AuCu4In (F-43m)

AuCu4In was modelled from AgCu4In (F-43m) by replacing Ag by Au.

Structure relaxed by r2SCAN in our DFT code. Relaxed separately: PBEsol (our DFT code).

Computing times, on virtual CPUs of a shared AMD EPYC server
Method | k-points | One run
r2SCAN (our DFT code) | 10×10×10 | 40 s on 1 CPU
PBEsol (our DFT code) | 10×10×10 | 34 s on 1 CPU
r2SCAN+SOC (VASP) | 10×10×10 | not given
HSE06 (our DFT code) | 8×8×8 | 50 s on 6 CPUs
One run is the wall time to compute the 6-atom cell from scratch, at fixed geometry with those k-points, plus any analysis of its bands, orbitals and charges, which differs between methods.

The plasma energy is the unscreened one, from the bands' slopes on the Fermi surface, which was sampled on a fine grid of its own, and not on the k-mesh. It is not the plasmon's energy, which is shifted by transitions between bands. Among metals that have been measured, Drude fits to optical data mostly come within 10% of such values for simple and noble metals. They are up to about 40% lower for transition metals and their compounds, and lower still for strongly correlated ones. Spin-orbit coupling can matter with Au: in tests on metals with 5d elements, it lowered the plasma energy by 5% typically and 17% at most. The resistivity is only the part that phonons cause in a perfect, ordered crystal, by the Boltzmann equation with harmonic phonons and no thermal expansion. In tests, half of 74 compounds measured 1.1 to 2 times r2SCAN's value, or 1.2 to 2.1 times PBEsol's, in part from their defects. A quarter measured more, carbides often several times as much, and a few about a third less than was computed. Spin-orbit coupling is left out, and can matter with Au: in tests with Ta, W, Re, Ir and Pt, leaving it out put the resistivity 4 to 36% low.

The crystal is cubic (F-43m). Its primitive cell in extended XYZ format, in Å:
6
Lattice="0 3.4783 3.4783 3.4783 0 3.4783 3.4783 3.4783 0" pbc="T T T"
Cu 4.348 2.608 4.348
Cu 4.348 4.348 2.608
Cu 2.608 2.608 2.608
Cu 2.608 4.348 4.348
Au 0 0 0
In 5.217 5.217 5.217

Method | Formation energy (eV/atom) | Volume per atom (Å³) | Resistivity from phonons at 300 K (mean over directions), in μΩ cm | Drude plasma energy (mean over directions), in eV
r2SCAN | −0.030 | 14.03 | 9.90 | 7.04
PBEsol | −0.029 | 13.81 | 9.75 | 6.93

It has no band gap in r2SCAN. It has none in HSE06 either. BEEF-vdW in the program VASP disagrees on the volume per atom, giving 15.10 Å³.

At 0 K, r2SCAN finds no imaginary vibration in a supercell of 162 atoms.